Relaxed structures: AlBNP

One point defect at a time was put into AlBNP: B-on-Al antisite; P vacancy; B-on-P antisite. The perfect cell has 48 atoms. Its lattice was held, and the atoms relaxed.

A neutral B-on-Al antisite in AlBNP (P-6m2), 48-atom cell, relaxed in PBE+D3(BJ) (VASP):
{"group": "R32", "cell": {"a": 10.934, "c": 19.538}, "sites": [["Al", "6c", 0, 0, 0.1668], ["Al", "9e", 0, 0.4976, 0.5], ["Al", "18f", 0.0108, 0.5071, 0.1667], ["B", "3a", 0, 0, 0], ["B", "3b", 0, 0, 0.5], ["B", "6c", 0, 0, 0.3328], ["B", "9d", 0, 0.5001, 0], ["B", "18f", 0.0001, 0.5001, 0.3333], ["N", "9e", 0, 0.1405, 0.5], ["N", "9e", 0, 0.665, 0.5], ["N", "18f", 0.0058, 0.1731, 0.1666], ["P", "9d", 0, 0.3334, 0], ["P", "9d", 0, 0.8333, 0], ["P", "18f", 0, 0.8334, 0.6665]]}

A neutral P vacancy in AlBNP (P-6m2), 48-atom cell, spin-polarized, relaxed in PBE+D3(BJ) (VASP):
{"group": "R32", "cell": {"a": 10.934, "c": 19.538}, "sites": [["Al", "9d", 0, 0.1666, 0], ["Al", "9d", 0, 0.6667, 0], ["Al", "18f", 0.0001, 0.1669, 0.6654], ["B", "9e", 0, 0.1386, 0.5], ["B", "9e", 0, 0.6649, 0.5], ["B", "18f", 0.0065, 0.1743, 0.1669], ["N", "9d", 0, 0.3331, 0], ["N", "9d", 0, 0.8332, 0], ["N", "18f", 0.0001, 0.8335, 0.3342], ["P", "6c", 0, 0, 0.1672], ["P", "9e", 0, 0.4973, 0.5], ["P", "18f", 0.0145, 0.5086, 0.1665]]}

A neutral B-on-P antisite in AlBNP (P-6m2), 48-atom cell, spin-polarized, relaxed in PBE+D3(BJ) (VASP):
{"group": "R32", "cell": {"a": 10.934, "c": 19.538}, "sites": [["Al", "9d", 0, 0.1666, 0], ["Al", "9d", 0, 0.6666, 0], ["Al", "18f", 0.0001, 0.167, 0.6645], ["B", "3b", 0, 0, 0.5], ["B", "9e", 0, 0.1546, 0.5], ["B", "9e", 0, 0.6669, 0.5], ["B", "18f", 0.0019, 0.1687, 0.1673], ["N", "9d", 0, 0.333, 0], ["N", "9d", 0, 0.8332, 0], ["N", "18f", 0.0002, 0.8336, 0.3348], ["P", "6c", 0, 0, 0.1681], ["P", "9e", 0, 0.4999, 0.5], ["P", "18f", 0.0051, 0.5011, 0.1663]]}
